VZrTa2Ge2 (I4mm)

This crystal was modelled from HfZrTa2Ge2 (I4mm) by replacing Hf by V.

How was it computed?
Our DFT code relaxed the cell in r2SCAN, with our DFT code's soft PAW datasets, plane waves to 500 eV, Gaussian smearing of 0.1 eV. A copy was also relaxed with the hybrid HSE06 (our DFT code) and PBEsol (our DFT code).

Computing times, on virtual CPUs of a shared AMD EPYC server
Method | k-points | One run
r2SCAN (our DFT code) | 10×10×10 | 1.8 min on 1 CPU
PBEsol (our DFT code) | 10×10×10 | 60 s on 1 CPU
r2SCAN+SOC (our DFT code) | 10×10×10 | 2.1 min on 2 CPUs
r2SCAN-L (VASP) | 10×10×10 | not given
HSE06 (our DFT code) | 8×8×8 | 92 s on 6 CPUs
HSE12s (our DFT code) | 8×8×8 | 84 s on 6 CPUs
PBEsol+DMFT (w2dynamics) | 10×10×10 | not given
One run is the wall time to compute the 6-atom cell from scratch, at fixed geometry with those k-points, plus any analysis of its bands, orbitals and charges, which differs between methods. DMFT's k-points and times are for primitive cells, which can have fewer atoms, and one run covers its bands and all the iterations of its loop.

HSE06 tends to make a metal's bands too wide and its moments too large, so a GGA is often nearer to measurement. The density of states is a broadened average over interpolated bands, and can be 20% or more from the value at the Fermi level itself.

Where are the atoms?
The crystal is tetragonal (I4mm). Its primitive cell in fractional coordinates:
a, b, c = 3.824, 3.824, 7.666 Å; α, β, γ = 104.44°, 104.44°, 90°
Ge 0.4631 0.4631 0.9262
Ge 0.1841 0.1841 0.3682
Zr 0.6474 0.6474 0.2948
V 0.993 0.993 0.9859
Ta 0.8262 0.3262 0.6524
Ta 0.3262 0.8262 0.6524

What does the calculation predict?
Formation energy (eV/atom): r2SCAN gives −0.399, HSE06 gives −0.444, PBEsol gives −0.390
Volume per atom (Å³): r2SCAN gives 17.48, HSE06 gives 17.39, PBEsol gives 17.12
Bulk modulus (GPa): PBEsol gives 164
Density of states at E_F (states/eV per atom): r2SCAN gives 0.44, HSE06 gives 0.31, PBEsol gives 0.55
Shear modulus (GPa): PBEsol gives 48
Highest phonon at Γ (cm⁻¹): r2SCAN gives 276, PBEsol gives 277

It has no band gap in r2SCAN, and the states at the Fermi level are mainly V d and Ta d. It has none in HSE06 or HSE12s either. Dynamical mean-field theory (PBEsol+DMFT in w2dynamics; U = 4.9 eV and J = 0.64 eV on V d) describes the paramagnet at 600 K. Such results depend on U and J. The paramagnet is a Fermi liquid. It has a mass enhancement of 1.5 and unscreened d moments of up to 0.9 μB.

What is known of its stability?
At 0 K, r2SCAN finds no imaginary vibration at the zone centre, though the machine-learned potential PET-MAD-S 1.6 finds almost no stiffness against one strain.